Relaxed structures: AgAl4

In AgAl4, every Ag atom was replaced by Cu or Ru. Each began in the structure of AgAl4, and the atoms and the lattice relaxed within its symmetry.

AgAl4 (P-6m2), relaxed in r2SCAN (our DFT code):
{"group": "P-6m2", "cell": {"a": 2.871, "c": 22.707}, "sites": [["Ag", "2g", 0, 0, 0.0992], ["Al", "1b", 0, 0, 0.5], ["Al", "1c", "1/3", "2/3", 0], ["Al", "2g", 0, 0, 0.2992], ["Al", "2h", "1/3", "2/3", 0.1999], ["Al", "2h", "1/3", "2/3", 0.3998]]}

AgAl4 (P-6m2), relaxed in MS1 (VASP):
{"group": "P-6m2", "cell": {"a": 2.903, "c": 22.665}, "sites": [["Ag", "2g", 0, 0, 0.0971], ["Al", "1b", 0, 0, 0.5], ["Al", "1c", "1/3", "2/3", 0], ["Al", "2g", 0, 0, 0.2964], ["Al", "2h", "1/3", "2/3", 0.1959], ["Al", "2h", "1/3", "2/3", 0.3985]]}

CuAl4 (P-6m2), relaxed in r2SCAN (our DFT code):
{"group": "P-6m2", "cell": {"a": 2.801, "c": 21.947}, "sites": [["Al", "1b", 0, 0, 0.5], ["Al", "1c", "1/3", "2/3", 0], ["Al", "2g", 0, 0, 0.2887], ["Al", "2h", "1/3", "2/3", 0.1828], ["Al", "2h", "1/3", "2/3", 0.3946], ["Cu", "2g", 0, 0, 0.091]]}

CuAl4 (P-6m2), relaxed in PBEsol (our DFT code):
{"group": "P-6m2", "cell": {"a": 2.806, "c": 22.135}, "sites": [["Al", "1b", 0, 0, 0.5], ["Al", "1c", "1/3", "2/3", 0], ["Al", "2g", 0, 0, 0.2866], ["Al", "2h", "1/3", "2/3", 0.1803], ["Al", "2h", "1/3", "2/3", 0.3935], ["Cu", "2g", 0, 0, 0.0896]]}

RuAl4 (P-6m2), relaxed in r2SCAN (our DFT code):
{"group": "P-6m2", "cell": {"a": 2.865, "c": 21.42}, "sites": [["Al", "1b", 0, 0, 0.5], ["Al", "1c", "1/3", "2/3", 0], ["Al", "2g", 0, 0, 0.2863], ["Al", "2h", "1/3", "2/3", 0.179], ["Al", "2h", "1/3", "2/3", 0.393], ["Ru", "2g", 0, 0, 0.0907]]}

RuAl4 (P-6m2), relaxed in PBEsol (our DFT code):
{"group": "P-6m2", "cell": {"a": 2.872, "c": 21.459}, "sites": [["Al", "1b", 0, 0, 0.5], ["Al", "1c", "1/3", "2/3", 0], ["Al", "2g", 0, 0, 0.2852], ["Al", "2h", "1/3", "2/3", 0.1779], ["Al", "2h", "1/3", "2/3", 0.3925], ["Ru", "2g", 0, 0, 0.0901]]}

RuAl4 (P-6m2), relaxed in MS1 (VASP):
{"group": "P-6m2", "cell": {"a": 2.885, "c": 21.516}, "sites": [["Al", "1b", 0, 0, 0.5], ["Al", "1c", "1/3", "2/3", 0], ["Al", "2g", 0, 0, 0.2849], ["Al", "2h", "1/3", "2/3", 0.1774], ["Al", "2h", "1/3", "2/3", 0.3923], ["Ru", "2g", 0, 0, 0.0899]]}

RuAl4 (P-6m2), held on the lattice of AgAl4, relaxed in r2SCAN (our DFT code):
{"group": "P-6m2", "cell": {"a": 2.871, "c": 22.702}, "sites": [["Al", "1b", 0, 0, 0.5], ["Al", "1c", "1/3", "2/3", 0], ["Al", "2g", 0, 0, 0.2807], ["Al", "2h", "1/3", "2/3", 0.1727], ["Al", "2h", "1/3", "2/3", 0.3906], ["Ru", "2g", 0, 0, 0.0875]]}

RuAl4 (P-6m2), held on the lattice of AgAl4, relaxed in PBEsol (our DFT code):
{"group": "P-6m2", "cell": {"a": 2.878, "c": 22.718}, "sites": [["Al", "1b", 0, 0, 0.5], ["Al", "1c", "1/3", "2/3", 0], ["Al", "2g", 0, 0, 0.2791], ["Al", "2h", "1/3", "2/3", 0.1712], ["Al", "2h", "1/3", "2/3", 0.3899], ["Ru", "2g", 0, 0, 0.0867]]}
